Relaxed structures from a DFT study of Al on Pb's site in Pb2ZrTiO6 (R3m)

They can include metastable forms and reference structures, such as a clean host or a free molecule. Learned potentials proposed many of the starting structures, and made any amorphous part.

A periodic cell (78 O, 26 Pb, 13 Ti and 13 Zr atoms), relaxed in r2SCAN:
130
Lattice="11.4679 -3.3105 4.7477 8.6009 1.6552 -9.4954 2.867 8.2762 9.4954" pbc="T T T"
O 9.946 2.433 -7.617
Ti 8.601 1.655 -6.243
O 7.164 0.826 -5.317
O 10.035 0.827 -5.315
O 12.898 0.826 -5.317
O 15.769 0.827 -5.315
O 8.599 3.311 -5.316
Pb 11.471 3.31 -4.774
Zr 11.468 0 -3.865
Zr 17.203 0 -3.864
Zr 8.602 4.965 -3.865
O 12.987 -0.879 -2.869
O 15.68 -0.877 -2.869
O 18.721 -0.88 -2.868
O 5.735 1.754 -2.867
O 11.468 1.754 -2.867
O 17.202 1.754 -2.867
O 7.079 4.089 -2.869
O 10.121 4.086 -2.869
O 12.814 4.089 -2.869
Pb 8.604 1.659 -2.428
Pb 14.337 1.661 -2.427
Pb 11.471 6.627 -2.426
Ti 14.335 -1.655 -1.496
Ti 5.735 3.31 -1.495
Ti 11.468 3.311 -1.496
Ti 17.203 3.31 -1.496
O 2.866 0.001 -0.569
O 8.599 0.001 -0.569
O 14.333 0.001 -0.568
O 4.296 2.482 -0.569
O 7.168 2.482 -0.567
O 10.03 2.482 -0.569
O 12.902 2.482 -0.567
O 15.765 2.482 -0.569
O 18.637 2.482 -0.568
O 11.466 4.967 -0.569
O 17.201 4.967 -0.569
O 10.035 7.448 -0.567
O 12.897 7.448 -0.568
Pb 5.736 -0.001 -0.025
Pb 11.47 0.003 -0.025
Pb 17.205 0 -0.026
Pb 8.602 4.965 -0.025
Pb 14.336 4.967 -0.025
Zr 2.868 1.655 0.883
Zr 8.601 1.655 0.883
Zr 14.336 1.655 0.883
Zr 11.468 6.621 0.883
Zr 17.203 6.62 0.884
O 11.469 -1.556 1.881
O 4.387 0.775 1.879
O 7.08 0.778 1.879
O 10.121 0.776 1.879
O 12.814 0.778 1.879
O 15.855 0.776 1.879
O 2.868 3.409 1.881
O 8.602 3.409 1.881
O 14.335 3.409 1.881
O 20.069 3.409 1.881
O 7.253 5.741 1.879
O 9.946 5.744 1.879
O 12.987 5.742 1.88
O 15.68 5.744 1.879
O 18.721 5.741 1.879
O 11.469 8.374 1.881
Pb 8.604 -1.652 2.322
Pb 14.337 -1.651 2.321
Pb 5.736 3.315 2.322
Pb 11.471 3.314 2.321
Pb 17.205 3.313 2.321
Pb 8.602 8.28 2.321
Pb 14.336 8.279 2.321
Ti 5.734 0 3.252
Ti 11.468 0 3.252
Ti 8.601 4.966 3.252
Ti 14.336 4.965 3.252
Ti 20.069 4.965 3.252
O 10.031 -0.829 4.179
O 12.902 -0.828 4.181
O 5.732 1.656 4.179
O 11.467 1.656 4.179
O 17.201 1.656 4.179
O 4.302 4.137 4.18
O 7.164 4.137 4.179
O 10.035 4.137 4.18
O 12.898 4.137 4.179
O 15.769 4.137 4.18
O 18.632 4.137 4.179
O 8.599 6.622 4.179
O 14.333 6.622 4.179
O 20.068 6.622 4.179
Pb 8.602 1.657 4.722
Pb 14.335 1.655 4.722
Pb 5.737 6.622 4.723
Pb 11.469 6.621 4.722
Pb 17.203 6.623 4.722
Zr 5.735 3.311 5.631
Zr 11.469 3.31 5.631
Zr 17.202 3.31 5.631
Zr 8.602 8.276 5.631
O 7.253 2.431 6.627
O 9.946 2.434 6.626
O 12.987 2.43 6.627
O 15.679 2.434 6.627
O 5.735 5.064 6.629
O 11.468 5.064 6.629
O 17.202 5.065 6.629
O 4.386 7.396 6.627
O 7.079 7.399 6.626
O 10.121 7.397 6.627
O 12.813 7.399 6.627
Pb 11.471 0.003 7.069
Pb 8.605 4.97 7.069
Pb 14.339 4.969 7.069
Ti 14.335 1.655 8
Ti 5.735 6.621 8
Ti 11.469 6.621 8
O 12.898 0.826 8.927
O 14.333 3.312 8.928
O 7.168 5.792 8.929
O 10.031 5.793 8.927
O 12.902 5.792 8.928
O 15.765 5.792 8.927
O 18.636 5.793 8.928
Pb 11.47 3.311 9.47
Zr 14.336 4.966 10.379
O 12.813 4.089 11.374
O 8.602 6.719 11.377
Pb 14.337 4.966 14.217

A periodic cell (1 Al, 78 O, 25 Pb, 13 Ti and 13 Zr atoms, charge +1), relaxed in r2SCAN:
130
Lattice="11.4679 -3.3105 4.7477 8.6009 1.6552 -9.4954 2.867 8.2762 9.4954" pbc="T T T"
O 9.881 2.343 -7.818
Ti 8.604 1.652 -6.258
O 7.242 0.707 -5.319
O 10.051 0.807 -5.347
O 12.931 0.798 -5.287
O 15.771 0.842 -5.321
O 8.718 3.296 -5.343
Pb 11.456 3.295 -4.775
Zr 11.441 0.005 -3.855
Zr 8.597 4.955 -3.869
Zr 17.3 -0.044 -3.848
O 15.657 -0.864 -2.9
O 5.797 1.757 -2.887
O 11.437 1.75 -2.865
O 17.16 1.76 -2.889
O 12.812 4.041 -2.888
O 7.064 4.091 -2.878
O 10.114 4.107 -2.85
O 12.952 -0.888 -2.833
O 18.59 -0.896 -2.643
Pb 14.365 1.659 -2.467
Pb 8.573 1.684 -2.432
Pb 11.404 6.738 -2.438
Ti 14.318 -1.626 -1.509
Ti 5.72 3.294 -1.511
Ti 11.474 3.327 -1.51
Ti 17.197 3.286 -1.513
O 8.564 0.016 -0.576
O 14.342 0.003 -0.563
O 4.304 2.395 -0.58
O 18.625 2.44 -0.599
O 7.165 2.487 -0.566
O 10.045 2.492 -0.552
O 12.9 2.483 -0.577
O 15.765 2.477 -0.564
O 11.559 4.999 -0.581
O 17.207 4.962 -0.566
O 9.919 7.307 -0.57
O 2.545 -0.034 -0.471
O 12.732 7.726 -0.49
Pb 17.161 0.017 -0.052
Pb 5.781 0.004 -0.018
Pb 11.454 0.073 -0.026
Pb 14.327 4.944 -0.02
Pb 8.49 5.008 -0.04
Al 12.621 9.249 0.505
Zr 2.913 1.721 0.874
Zr 8.602 1.686 0.884
Zr 14.327 1.673 0.87
Zr 11.4 6.532 0.878
Zr 17.219 6.598 0.862
O 11.527 8.442 1.695
O 11.503 -1.538 1.916
O 15.808 0.723 1.889
O 4.365 0.771 1.891
O 7.078 0.755 1.867
O 10.121 0.792 1.876
O 12.81 0.791 1.857
O 2.796 3.385 1.948
O 8.576 3.402 1.915
O 14.341 3.428 1.865
O 19.994 3.402 1.859
O 7.194 5.704 1.878
O 12.959 5.743 1.881
O 9.901 5.772 1.929
O 15.665 5.785 1.895
O 18.72 5.754 1.885
Pb 14.199 -1.531 2.287
Pb 11.386 3.275 2.333
Pb 17.236 3.296 2.318
Pb 5.771 3.402 2.331
Pb 8.601 8.383 2.301
Pb 8.545 -1.652 2.363
Pb 14.613 8.114 2.402
Ti 5.755 0.04 3.26
Ti 11.441 -0.018 3.283
Ti 14.311 4.933 3.257
Ti 8.564 5.002 3.287
Ti 20.066 4.972 3.283
O 10.009 -0.789 4.206
O 12.967 -0.664 4.175
O 17.208 1.631 4.171
O 5.74 1.664 4.2
O 11.434 1.683 4.168
O 12.891 4.116 4.19
O 15.729 4.088 4.179
O 18.589 4.122 4.174
O 4.282 4.176 4.212
O 7.119 4.155 4.207
O 10.004 4.166 4.205
O 8.545 6.62 4.22
O 14.355 6.603 4.192
O 19.993 6.611 4.208
Pb 5.592 6.721 4.617
Pb 8.562 1.617 4.715
Pb 14.252 1.704 4.694
Pb 11.422 6.676 4.704
Pb 17.247 6.654 4.724
Zr 11.447 3.322 5.624
Zr 17.156 3.324 5.622
Zr 8.577 8.283 5.632
Zr 5.711 3.33 5.651
O 4.369 7.377 6.547
O 7.226 2.448 6.643
O 12.96 2.419 6.615
O 15.668 2.403 6.64
O 9.921 2.453 6.634
O 17.188 5.05 6.649
O 10.091 7.383 6.621
O 12.789 7.377 6.621
O 11.4 5.052 6.662
O 7.034 7.468 6.708
O 5.628 5.048 6.752
Pb 8.732 4.897 7.033
Pb 11.507 0.027 7.059
Pb 14.318 5.029 7.077
Ti 5.808 6.592 7.881
Ti 14.327 1.675 8.01
Ti 11.457 6.641 8.004
O 12.859 0.888 8.946
O 14.34 3.342 8.916
O 9.997 5.826 8.934
O 12.893 5.821 8.943
O 15.794 5.763 8.945
O 18.665 5.823 8.912
O 7.094 5.823 8.97
Pb 11.461 3.268 9.473
Zr 14.291 4.999 10.41
O 12.823 4.032 11.406
O 8.568 6.697 11.392

A periodic cell (1 Al, 36 O, 11 Pb, 6 Ti and 6 Zr atoms, charge +1), relaxed in r2SCAN:
60
Lattice="5.7339 -6.621 -4.7477 -2.867 8.2762 -4.7477 5.7339 6.621 4.7477" pbc="T T T"
O 3.213 0.382 -8.032
O 1.918 2.502 -8.005
O 4.408 2.588 -7.412
Ti 2.867 1.663 -6.203
O 4.236 0.7 -5.348
O 7.081 5.697 -5.303
O 4.259 5.783 -5.324
O 5.741 -1.779 -5.163
O 2.817 3.255 -5.243
O 1.303 5.836 -5.13
Pb 5.756 3.419 -4.817
Al -2.213 8.646 -4.132
Zr 8.598 5.08 -3.969
Zr 2.802 4.91 -3.858
Zr 5.623 -0.001 -3.841
O 5.779 1.802 -2.915
O 4.483 4.189 -2.912
O -1.233 4.297 -2.892
O 3.004 6.712 -2.873
O 7.155 -0.853 -2.84
O 7.226 4.141 -2.787
O 1.643 9.104 -2.815
O 4.387 9.125 -2.787
O 4.158 -0.724 -2.63
Pb 8.404 1.752 -2.574
O 1.51 3.999 -2.592
Pb 5.988 -3.261 -2.539
Pb -0.07 6.52 -2.514
Pb 5.547 6.517 -2.513
Pb 2.554 1.544 -2.428
Ti 2.855 -1.68 -1.467
Ti 8.671 -1.636 -1.523
Ti -0.097 3.264 -1.481
Ti 5.681 3.287 -1.52
Ti 2.846 8.253 -1.475
O 4.164 2.463 -0.666
O 9.781 2.622 -0.743
O 7.178 7.426 -0.684
O 4.308 12.176 -0.722
O 4.308 7.379 -0.58
O 8.462 -0.029 -0.535
O 7.048 2.447 -0.513
O 5.722 4.93 -0.541
O 1.48 7.39 -0.526
O 2.947 9.846 -0.437
O 2.319 -0.122 -0.274
O 0.975 2.022 -0.339
Pb 6.001 -0.112 -0.111
Pb 8.477 4.894 -0.115
Pb 2.726 5.098 -0.099
Pb 5.572 9.912 -0.115
Zr 8.758 1.601 0.799
Zr 3.082 1.696 0.918
Zr 5.657 6.589 0.88
O 2.745 3.449 1.818
O 8.618 3.425 1.826
O 5.712 8.413 1.805
O 4.145 5.771 1.907
O 7.208 5.752 1.871
Pb 6.039 3.202 2.133

A periodic cell (1 Al, 36 O, 11 Pb, 6 Ti and 6 Zr atoms, charge +1), relaxed in r2SCAN:
60
Lattice="5.7339 -6.621 -4.7477 -2.867 8.2762 -4.7477 5.7339 6.621 4.7477" pbc="T T T"
Al 3.159 2.159 -8.742
O 1.759 2.667 -7.779
O 4.376 2.45 -7.472
Ti 2.876 1.645 -6.133
O 4.224 0.601 -5.391
O 7.103 5.607 -5.393
O 4.296 5.783 -5.314
O 5.801 -1.818 -5.194
O 2.974 3.192 -5.164
O 1.385 5.709 -5.25
Pb 5.714 3.446 -4.836
Zr 8.574 5.114 -3.957
Zr 5.775 -0.004 -3.913
Zr 2.796 4.89 -3.838
O 8.697 7.082 -3.37
O 5.564 1.757 -2.911
O 4.476 4.237 -2.878
O -1.301 4.349 -2.865
O 2.896 6.704 -2.894
O 4.211 -0.847 -2.842
O 7.227 -0.826 -2.804
O 7.199 4.08 -2.805
O 4.375 8.973 -2.79
O 1.66 9.17 -2.825
Pb 8.518 1.833 -2.571
O 1.443 3.972 -2.645
Pb 5.922 -3.141 -2.513
Pb 3.023 1.46 -2.493
Pb -0.017 6.463 -2.499
Pb 5.502 6.62 -2.526
Ti 2.9 -1.68 -1.497
Ti 8.645 -1.599 -1.519
Ti -0.054 3.178 -1.483
Ti 5.719 3.343 -1.515
Ti 2.858 8.313 -1.48
O 9.77 2.641 -0.716
O 4.326 12.297 -0.661
O 4.13 2.575 -0.643
O 4.268 7.325 -0.586
O 7.149 7.439 -0.631
O 1.42 7.457 -0.567
O 2.938 -0.054 -0.503
O 8.613 -0.051 -0.514
O 7.018 2.374 -0.54
O 5.723 4.912 -0.495
O 3.014 9.846 -0.409
O 0.868 1.827 -0.344
Pb 5.877 -0.101 -0.076
Pb 8.621 4.939 -0.08
Pb 2.935 4.992 -0.102
Pb 5.539 10.007 -0.113
Zr 8.614 1.665 0.823
Zr 3.023 1.621 0.88
Zr 5.729 6.664 0.879
O 2.699 3.411 1.756
O 8.562 3.43 1.819
O 5.503 8.459 1.796
O 4.253 5.652 1.88
O 7.212 5.776 1.916
Pb 5.825 3.523 2.17

A periodic cell (1 Al, 36 O, 11 Pb, 6 Ti and 6 Zr atoms, charge +1), relaxed in r2SCAN:
60
Lattice="5.7339 -6.621 -4.7477 -2.867 8.2762 -4.7477 5.7339 6.621 4.7477" pbc="T T T"
O 3.82 2.541 -7.965
Ti 2.865 1.697 -6.199
O 7.185 5.557 -5.461
O 4.276 0.79 -5.439
O 1.472 5.766 -5.376
O 5.678 -1.782 -5.157
O 2.863 3.253 -5.201
O 4.469 5.843 -5.127
O 4.771 -4.583 -5.029
Pb 5.928 3.429 -4.951
Pb 3.007 -1.502 -4.886
Pb 0.092 3.467 -4.897
Al 7.957 8.679 -4.115
Zr 8.634 5.109 -3.969
Zr 2.922 5.016 -3.928
Zr 5.865 0.019 -3.841
O 8.278 7.026 -3.283
O 4.256 -0.775 -2.859
O 5.729 1.83 -2.945
O 1.205 4.251 -2.901
O 6.94 4.336 -2.894
O 2.73 6.766 -2.893
O 4.076 9.17 -2.829
Pb 8.808 1.916 -2.715
O 4.196 4.084 -2.662
O 1.301 9.074 -2.742
Pb 5.495 -3.231 -2.647
O 7.3 -0.746 -2.628
Pb 5.798 6.614 -2.561
O 7.041 9.226 -2.644
Pb 3.132 1.768 -2.548
Pb 0.207 6.596 -2.511
Ti 2.801 -1.602 -1.546
Ti 8.646 -1.57 -1.458
Ti 0.118 3.263 -1.487
Ti 5.781 3.37 -1.548
Ti 2.896 8.288 -1.49
O 7.327 2.54 -0.705
O 1.681 2.633 -0.741
O 1.44 7.317 -0.581
O 7.23 7.337 -0.597
O 2.998 -0.053 -0.505
O 4.452 2.359 -0.515
O 5.68 4.907 -0.451
O 4.261 7.436 -0.543
O 4.423 12.272 -0.534
O 2.74 9.777 -0.298
O 9.155 -0.148 -0.217
Pb 2.998 4.959 -0.15
Pb 5.466 0.024 -0.127
Zr 2.732 1.639 0.822
Zr 8.398 1.732 0.849
Zr 5.784 6.669 0.893
O 2.89 3.422 1.815
O 8.741 3.477 1.763
O 5.658 8.465 1.82
O 4.302 5.712 1.913
O 7.249 5.756 1.955
Pb 5.457 3.448 2.057
O 4.114 10.716 2.119

A periodic cell (36 O, 12 Pb, 6 Ti and 6 Zr atoms), relaxed in HSE06:
60
Lattice="5.7339 -6.621 -4.7477 -2.867 8.2762 -4.7477 5.7339 6.621 4.7477" pbc="T T T"
Pb 2.87 1.659 -9.488
O 4.217 2.43 -7.627
Ti 2.869 1.655 -6.232
O 5.73 -1.658 -5.33
O 4.292 0.83 -5.324
O 2.863 3.308 -5.33
O 1.425 5.795 -5.324
O 4.306 5.793 -5.324
O 7.158 5.795 -5.324
Pb 2.871 -1.651 -4.739
Pb 0.003 3.315 -4.74
Pb 5.737 3.315 -4.74
Pb 2.871 8.279 -4.74
Zr 5.736 -0.001 -3.861
Zr 2.869 4.965 -3.861
Zr 8.603 4.965 -3.861
O 4.218 -0.88 -2.879
O 7.245 -0.882 -2.878
O 5.731 1.751 -2.88
O 1.351 4.086 -2.879
O 4.378 4.084 -2.878
O 7.085 4.086 -2.879
O 2.863 6.716 -2.88
O 8.597 6.716 -2.88
O 1.512 9.049 -2.878
O 7.246 9.049 -2.878
O 4.217 9.051 -2.879
Pb 5.74 -3.3 -2.41
Pb 2.874 1.665 -2.41
Pb 8.609 1.665 -2.41
Pb 0.007 6.632 -2.411
Pb 5.74 6.632 -2.411
Ti 2.869 -1.655 -1.484
Ti 8.603 -1.655 -1.484
Ti 0.002 3.311 -1.485
Ti 5.736 3.311 -1.484
Ti 2.87 8.276 -1.484
O 2.863 -0.002 -0.582
O 8.597 -0.002 -0.582
O 1.425 2.485 -0.576
O 4.306 2.482 -0.576
O 7.159 2.485 -0.576
O 10.04 2.483 -0.576
O 5.73 4.963 -0.582
O 1.438 7.448 -0.577
O 7.172 7.448 -0.577
O 4.292 7.45 -0.577
O 2.863 9.929 -0.582
O 4.306 12.414 -0.577
Pb 2.871 4.97 0.009
Zr 2.869 1.654 0.887
Zr 8.603 1.653 0.887
Zr 5.736 6.62 0.887
O 2.864 3.406 1.867
O 8.598 3.406 1.867
O 4.218 5.741 1.869
O 7.246 5.739 1.869
O 5.731 8.372 1.867
O 4.378 10.705 1.87
Pb 5.74 3.321 2.339

A periodic cell (1 Al, 36 O, 11 Pb, 6 Ti and 6 Zr atoms, charge +1), relaxed in HSE06:
60
Lattice="5.7339 -6.621 -4.7477 -2.867 8.2762 -4.7477 5.7339 6.621 4.7477" pbc="T T T"
O 4.172 2.343 -7.832
Ti 2.87 1.67 -6.283
O 3 3.303 -5.392
O 5.816 -1.629 -5.348
O 4.332 0.881 -5.331
O 7.055 5.723 -5.279
O 1.341 5.797 -5.283
O 4.243 5.858 -5.335
Pb 5.66 3.24 -4.799
Pb -0.021 3.353 -4.747
Al -1.678 7.575 -4.229
Zr 5.652 0.006 -3.895
Zr 8.539 4.886 -3.877
Zr 2.924 4.979 -3.918
O 8.712 6.762 -3.028
O 7.193 -0.888 -2.912
O 5.847 1.729 -2.891
O 4.382 4.015 -2.901
O 1.391 4.104 -2.92
O 4.244 8.963 -2.925
O 4.166 -0.866 -2.818
O 7.121 4.075 -2.779
O 2.824 6.671 -2.84
O 1.524 9.067 -2.836
O 7.115 8.986 -2.699
Pb 5.973 -3.271 -2.516
Pb 5.736 6.846 -2.472
Pb 8.367 1.647 -2.426
Pb 2.656 1.77 -2.45
Pb 0.346 6.475 -2.375
Ti 2.979 -1.719 -1.621
Ti 8.665 -1.629 -1.453
Ti -0.062 3.26 -1.465
Ti 5.69 3.343 -1.484
Ti 2.897 8.351 -1.521
O 8.496 0.006 -0.554
O 4.295 2.416 -0.583
O 1.468 2.608 -0.592
O 7.28 7.326 -0.586
O 1.512 7.443 -0.56
O 4.365 7.5 -0.588
O 2.969 9.962 -0.58
O 2.562 -0.057 -0.482
O 7.126 2.464 -0.542
O 10.044 2.557 -0.48
O 5.736 4.911 -0.522
O 4.15 12.678 -0.488
Pb 8.365 5.077 -0.152
Pb 5.893 0.059 -0.07
Pb 2.727 4.99 -0.043
Zr 2.959 1.688 0.848
Zr 8.72 1.656 0.883
Zr 5.642 6.64 0.892
O 7.177 5.682 1.788
O 2.703 3.359 1.913
O 4.202 5.682 1.907
O 5.819 8.382 1.889
O 4.384 10.694 1.859
O 8.434 3.354 2.01
Pb 5.832 3.505 2.268

A periodic cell (1 Al, 36 O, 11 Pb, 6 Ti and 6 Zr atoms, net moment 1 μB), relaxed in HSE06:
60
Lattice="5.7339 -6.621 -4.7477 -2.867 8.2762 -4.7477 5.7339 6.621 4.7477" pbc="T T T"
Al 2.862 1.657 -8.769
O 4.149 2.391 -7.715
Ti 2.86 1.65 -6.086
O 5.727 -1.655 -5.348
O 4.283 0.821 -5.304
O 2.855 3.277 -5.278
O 7.115 5.717 -5.346
O 1.439 5.803 -5.337
O 4.302 5.775 -5.335
Pb 2.899 -1.7 -4.758
Pb 5.77 3.395 -4.764
Zr 5.75 0.027 -3.872
Zr 2.872 4.968 -3.885
Zr 8.6 4.994 -3.916
O 8.598 6.785 -2.969
O 7.3 8.999 -2.963
O 7.205 -0.951 -2.889
O 4.242 -0.917 -2.907
O 5.736 1.753 -2.864
O 1.315 4.148 -2.896
O 4.394 4.113 -2.878
O 7.098 4.101 -2.887
O 2.871 6.718 -2.882
O 1.496 9.042 -2.878
O 4.231 9.056 -2.877
Pb 5.781 -3.148 -2.46
Pb 2.857 1.629 -2.395
Pb 8.636 1.747 -2.427
Pb 0.094 6.553 -2.421
Pb 5.665 6.588 -2.385
Ti 2.861 -1.655 -1.494
Ti 8.627 -1.624 -1.488
Ti 0.012 3.287 -1.486
Ti 5.731 3.309 -1.487
Ti 2.875 8.282 -1.485
O 2.933 -0.006 -0.623
O 8.519 -0.009 -0.606
O 1.459 2.541 -0.605
O 4.306 2.485 -0.576
O 7.161 2.501 -0.575
O 10.001 2.54 -0.601
O 5.713 4.962 -0.574
O 1.447 7.433 -0.582
O 4.293 7.45 -0.57
O 2.855 9.915 -0.574
O 4.346 12.338 -0.601
O 7.169 7.43 -0.549
Pb 5.745 0.001 -0.015
Pb 2.854 4.918 -0.015
Pb 5.703 9.975 -0.013
Zr 8.611 1.639 0.848
Zr 2.865 1.629 0.858
Zr 5.724 6.613 0.937
O 2.833 3.363 1.843
O 8.616 3.378 1.843
O 4.348 10.716 1.843
O 4.193 5.702 1.863
O 7.255 5.707 1.858
O 5.729 8.396 1.854
Pb 5.752 3.347 2.31

A periodic cell (1 Al, 36 O, 11 Pb, 6 Ti and 6 Zr atoms, charge -1), relaxed in HSE06:
60
Lattice="5.7339 -6.621 -4.7477 -2.867 8.2762 -4.7477 5.7339 6.621 4.7477" pbc="T T T"
Al 2.951 1.68 -8.793
O 4.201 2.363 -7.384
Ti 2.91 1.619 -6.104
O 5.707 -1.682 -5.405
O 7.11 5.617 -5.422
O 1.509 5.74 -5.41
O 4.356 5.65 -5.365
O 4.199 0.71 -5.189
O 2.727 3.163 -5.154
Pb 0.046 3.333 -4.859
Pb 5.812 3.435 -4.881
Pb 3.033 -1.699 -4.824
Zr 2.915 4.959 -3.955
Zr 8.637 4.998 -4.02
Zr 5.852 0 -3.935
O 4.367 -1.029 -2.967
O 1.239 4.209 -2.966
O 8.576 6.744 -2.981
O 7.313 8.97 -2.955
O 1.481 9.074 -2.997
O 7.246 -1.045 -2.909
O 5.715 1.69 -2.873
O 4.323 4.012 -2.883
O 7.06 4.121 -2.94
O 2.772 6.695 -2.92
O 4.258 9.005 -2.877
Pb 3.162 1.702 -2.554
Pb 5.69 -3.109 -2.546
Pb 8.854 1.788 -2.526
Pb 0.204 6.504 -2.5
Pb 5.827 6.574 -2.406
Ti 2.828 -1.732 -1.565
Ti 0.063 3.283 -1.563
Ti 8.628 -1.619 -1.541
Ti 5.826 3.282 -1.53
Ti 2.952 8.215 -1.535
O 3.141 -0.077 -0.666
O 1.535 2.622 -0.693
O 8.589 -0.089 -0.604
O 4.371 2.438 -0.621
O 7.205 2.474 -0.602
O 10.051 2.508 -0.634
O 5.704 4.912 -0.579
O 7.118 7.334 -0.592
O 1.427 7.413 -0.64
O 4.27 7.408 -0.579
O 2.797 9.863 -0.628
O 4.467 12.291 -0.538
Pb 5.598 0.025 -0.114
Pb 2.995 4.784 -0.086
Zr 2.626 1.455 0.712
Zr 8.621 1.595 0.816
Zr 5.817 6.543 0.946
O 2.949 3.25 1.714
O 8.721 3.316 1.838
O 4.224 5.665 1.84
O 7.367 5.687 1.847
O 5.706 8.363 1.807
O 4.264 10.617 1.811
Pb 5.364 3.024 2.076

A periodic cell (1 Al, 36 O, 11 Pb, 6 Ti and 6 Zr atoms, net moment 1 μB), relaxed in HSE06:
60
Lattice="5.7339 -6.621 -4.7477 -2.867 8.2762 -4.7477 5.7339 6.621 4.7477" pbc="T T T"
O 4.15 2.358 -7.78
Ti 2.866 1.668 -6.251
O 5.839 -1.615 -5.388
O 2.978 3.296 -5.362
O 4.328 0.882 -5.341
O 1.385 5.719 -5.288
O 7.029 5.712 -5.257
O 4.236 5.866 -5.337
Pb 5.664 3.258 -4.775
Pb 0.029 3.373 -4.757
Al -1.714 7.603 -4.193
Zr 5.659 0.009 -3.916
Zr 8.548 4.89 -3.862
Zr 2.917 4.985 -3.918
O 8.68 6.77 -2.998
O 4.226 -0.926 -2.937
O 7.222 -0.849 -2.924
O 5.827 1.735 -2.902
O 4.388 4.024 -2.892
O 1.392 4.086 -2.921
O 4.234 8.936 -2.941
O 7.105 4.068 -2.793
O 2.794 6.669 -2.831
O 1.52 9.085 -2.846
O 7.108 8.991 -2.7
Pb 5.857 -3.21 -2.46
Pb 8.343 1.603 -2.452
Pb 5.781 6.85 -2.463
Pb 2.664 1.723 -2.414
Pb 0.368 6.494 -2.4
Ti 2.918 -1.695 -1.576
Ti 8.674 -1.654 -1.47
Ti -0.049 3.263 -1.489
Ti 5.687 3.347 -1.485
Ti 2.908 8.356 -1.524
O 8.499 0 -0.585
O 4.281 2.413 -0.573
O 7.097 2.409 -0.577
O 1.464 2.627 -0.589
O 7.25 7.358 -0.565
O 1.511 7.473 -0.579
O 4.355 7.495 -0.591
O 2.978 9.979 -0.594
O 10.046 2.564 -0.508
O 5.714 4.893 -0.503
O 4.085 12.712 -0.455
O 2.512 0.01 -0.433
Pb 5.876 0.066 -0.075
Pb 2.736 4.972 -0.033
Pb 8.495 4.997 -0.044
Zr 8.718 1.634 0.851
Zr 2.929 1.704 0.875
Zr 5.66 6.639 0.88
O 7.196 5.712 1.807
O 4.401 10.711 1.841
O 8.407 3.337 1.861
O 2.712 3.399 1.912
O 4.228 5.684 1.912
O 5.827 8.379 1.89
Pb 5.878 3.493 2.258

A periodic cell (36 O, 12 Pb, 6 Ti and 6 Zr atoms), relaxed in DD-RSH-CAM:
60
Lattice="5.7339 -6.621 -4.7477 -2.867 8.2762 -4.7477 5.7339 6.621 4.7477" pbc="T T T"
Pb 2.87 1.659 -9.466
O 4.216 2.43 -7.633
Ti 2.869 1.655 -6.235
O 5.731 -1.658 -5.339
O 4.293 0.829 -5.335
O 2.863 3.307 -5.339
O 1.425 5.794 -5.335
O 4.305 5.793 -5.335
O 7.159 5.795 -5.335
Pb 2.871 -1.651 -4.718
Pb 0.003 3.314 -4.718
Pb 5.737 3.315 -4.718
Pb 2.87 8.279 -4.719
Zr 5.736 -0.001 -3.856
Zr 2.869 4.965 -3.856
Zr 8.603 4.965 -3.856
O 4.216 -0.881 -2.885
O 7.247 -0.882 -2.885
O 5.731 1.752 -2.886
O 1.35 4.085 -2.885
O 4.38 4.084 -2.884
O 7.084 4.085 -2.885
O 2.863 6.717 -2.886
O 8.597 6.717 -2.886
O 1.513 9.05 -2.885
O 7.247 9.05 -2.885
O 4.216 9.051 -2.886
Pb 5.74 -3.3 -2.383
Pb 2.874 1.664 -2.384
Pb 8.608 1.664 -2.384
Pb 0.006 6.631 -2.385
Pb 5.74 6.631 -2.385
Ti 2.869 -1.655 -1.487
Ti 8.603 -1.655 -1.488
Ti 0.002 3.311 -1.488
Ti 5.736 3.311 -1.488
Ti 2.869 8.276 -1.488
O 2.864 -0.003 -0.591
O 8.598 -0.003 -0.591
O 1.426 2.485 -0.587
O 4.305 2.482 -0.587
O 7.16 2.485 -0.587
O 10.039 2.482 -0.587
O 5.731 4.963 -0.591
O 1.438 7.448 -0.587
O 4.293 7.45 -0.587
O 7.172 7.448 -0.587
O 2.863 9.928 -0.591
O 4.305 12.414 -0.587
Pb 2.87 4.97 0.03
Zr 2.869 1.654 0.892
Zr 8.603 1.654 0.892
Zr 5.736 6.62 0.892
O 2.864 3.407 1.861
O 8.598 3.407 1.861
O 4.216 5.74 1.862
O 7.247 5.739 1.863
O 5.731 8.373 1.861
O 4.38 10.705 1.863
Pb 5.739 3.321 2.365

A periodic cell (1 Al, 36 O, 11 Pb, 6 Ti and 6 Zr atoms, charge +1), relaxed in DD-RSH-CAM:
60
Lattice="5.7339 -6.621 -4.7477 -2.867 8.2762 -4.7477 5.7339 6.621 4.7477" pbc="T T T"
O 4.196 2.317 -7.828
Ti 2.88 1.668 -6.292
O 5.817 -1.634 -5.356
O 3.011 3.295 -5.403
O 4.329 0.865 -5.338
O 7.068 5.736 -5.298
O 1.358 5.79 -5.311
O 4.253 5.844 -5.344
Pb 5.649 3.235 -4.775
Pb -0.022 3.356 -4.715
Al -1.644 7.555 -4.222
Zr 5.634 0.002 -3.885
Zr 8.531 4.884 -3.872
Zr 2.93 4.984 -3.915
O 8.729 6.761 -3.04
O 7.185 -0.883 -2.918
O 5.831 1.728 -2.902
O 4.382 4.017 -2.9
O 1.394 4.108 -2.931
O 2.828 6.677 -2.856
O 4.252 8.968 -2.915
O 4.153 -0.865 -2.819
O 7.107 4.072 -2.793
O 1.539 9.083 -2.846
O 7.134 8.996 -2.709
Pb 5.98 -3.274 -2.487
Pb 5.743 6.865 -2.452
Pb 8.354 1.651 -2.403
Pb 2.646 1.784 -2.432
Pb 0.359 6.47 -2.351
Ti 2.982 -1.719 -1.616
Ti 8.661 -1.631 -1.45
Ti -0.075 3.26 -1.466
Ti 5.687 3.346 -1.484
Ti 2.895 8.355 -1.525
O 8.49 0.003 -0.561
O 4.287 2.425 -0.589
O 7.111 2.454 -0.557
O 1.451 2.6 -0.607
O 7.28 7.328 -0.605
O 1.506 7.441 -0.581
O 4.356 7.498 -0.596
O 2.959 9.957 -0.582
O 2.577 -0.069 -0.478
O 10.033 2.548 -0.496
O 5.741 4.909 -0.525
O 4.173 12.668 -0.484
Pb 8.347 5.084 -0.137
Pb 5.903 0.066 -0.035
Pb 2.717 4.983 -0.014
Zr 2.96 1.687 0.85
Zr 8.729 1.657 0.895
Zr 5.627 6.642 0.896
O 7.167 5.692 1.783
O 2.708 3.363 1.896
O 4.189 5.689 1.906
O 5.814 8.387 1.882
O 4.381 10.694 1.855
O 8.439 3.371 1.997
Pb 5.828 3.513 2.296
